Computed properties of Zr2Ti2SnSb (I4mm)

This crystal was built from Zr2Ti2BiSb (I4mm) by replacing Bi by Sn.

Structure relaxed by r2SCAN in a DFT program. Relaxed separately: the hybrid HSE12s, PBEsol and the machine-learned potential PET-OMAD-S.

Computing times, on virtual CPUs of a shared AMD EPYC server
Method | k-points | One run
r2SCAN | 10×10×10 | 98 s on 1 CPU
PBEsol | 10×10×10 | 55 s on 1 CPU
r2SCAN+SOC | 10×10×10 | 3.5 min on 4 CPUs
HSE12s | 8×8×8 | 62 s on 8 CPUs
PET-OMAD-S | n/a | under 1 s on 1 CPU
One run is the wall time to compute the 6-atom cell from scratch, at fixed geometry with those k-points, plus any analysis of its bands, orbitals and charges, which differs between methods.

HSE12s tends to make a metal's bands too wide and its moments too large, so a GGA is often nearer to measurement. HSE12s is a refit of the screened hybrid HSE06, with more exact exchange of half the range. The density of states is a broadened average over interpolated bands, and can be 20% or more from the value at the Fermi level itself.

Property | r2SCAN | HSE12s | PBEsol | PET-OMAD-S
Formation energy (eV/atom) | −0.620 | n/a | −0.609 | −0.613
Volume per atom (Å³) | 20.74 | 20.49 | 20.13 | 20.13
Bulk modulus (GPa) | n/a | n/a | 123 | 109
Density of states at E_F (states/eV per atom) | 0.78 | 0.65 | 0.83 | n/a
Shear modulus (GPa) | n/a | n/a | 56 | 38
Debye temperature from elasticity (K) | n/a | n/a | 342 | 283
Highest phonon at Γ (cm⁻¹) | 297 | n/a | 300 | 283

It has no band gap in r2SCAN, and the states at the Fermi level are mainly Ti d and Zr d. It has none in HSE12s either.

At 0 K, r2SCAN finds no imaginary vibration at the zone centre, though PET-OMAD-S finds it unstable, with imaginary vibration in a supercell of 24 atoms (down to 49i cm⁻¹).

The crystal is tetragonal (I4mm). Its primitive cell in POSCAR format:
Zr2Ti2SnSb
1.0
0 -3.9848 0
-3.9848 0 0
1.9924 -1.9924 -7.8375
Ti Zr Sb Sn
2 2 1 1
Direct
0.6763 0.8237 0.6474
0.1763 0.3237 0.6474
0.9966 0.0034 0.0067
0.3554 0.6446 0.2891
0.546 0.454 0.9079
0.8071 0.1929 0.3858